Computed properties of MgHfZrIn3 (I4/mmm)

MgHfZrIn3 was modelled from MgHf2In3 (P4/mmm) by replacing 50% of the Hf by Zr in an ordered pattern.

r2SCAN: meta-GGA DFT (our DFT code), gave the structure
HSE06: hybrid DFT (our DFT code), relaxed for itself
PBEsol: plane-wave DFT (our DFT code), relaxed for itself

Computing times, on virtual CPUs of a shared AMD EPYC server
Method | k-points | One run
r2SCAN (our DFT code) | 7×7×7 | 1.9 min on 1 CPU
r2SCAN (VASP) | 7×7×7 | not given
PBEsol (our DFT code) | 7×7×7 | 66 s on 1 CPU
OFR2 (VASP) | 7×7×7 | not given
r2SCAN+D3(BJ)-ATM (our DFT code) | 7×7×7 | 49 s on 1 CPU
HSE06 (our DFT code) | 7×7×7 | 42 s on 16 CPUs
One run is the wall time to compute the 12-atom cell from scratch, at fixed geometry with those k-points, plus any analysis of its bands, orbitals and charges, which differs between methods.

HSE06 tends to make a metal's bands too wide and its moments too large, so a GGA is often nearer to measurement. The density of states is a broadened average over interpolated bands, and can be 20% or more from the value at the Fermi level itself.

The crystal is tetragonal (I4/mmm). Its primitive cell in POSCAR format:
MgHfZrIn3
1.0
-3.1397 3.1397 0
-3.1397 -3.1397 0
3.1397 0 13.3192
Mg In Zr Hf
2 6 2 2
Direct
0 0 0
0.5 0.5 0
0.25 0.75 0.5
0.75 0.25 0.5
0.0843 0.5843 0.1686
0.5843 0.0843 0.1686
0.4157 0.9157 0.8314
0.9157 0.4157 0.8314
0.1682 0.1682 0.3364
0.8318 0.8318 0.6636
0.6685 0.6685 0.337
0.3315 0.3315 0.663

At 0 K, r2SCAN finds no imaginary vibration at the zone centre, though PBEsol finds it unstable against strain.

Property | Method and value
Formation energy (eV/atom) | r2SCAN gives −0.254, HSE06 gives −0.231, PBEsol gives −0.221
Volume per atom (Å³) | r2SCAN gives 21.88, HSE06 gives 21.97, PBEsol gives 21.39
Density of states within 0.4 eV of E_F (states/eV per atom) | r2SCAN gives 0.48, HSE06 gives 0.41, PBEsol gives 0.55

It has no band gap in r2SCAN, and the states at the Fermi level are mainly Hf d, Zr d and In p. It has none in HSE06 either. The machine-learned potential SevenNet-0 has no result, as it relaxes the crystal to another structure.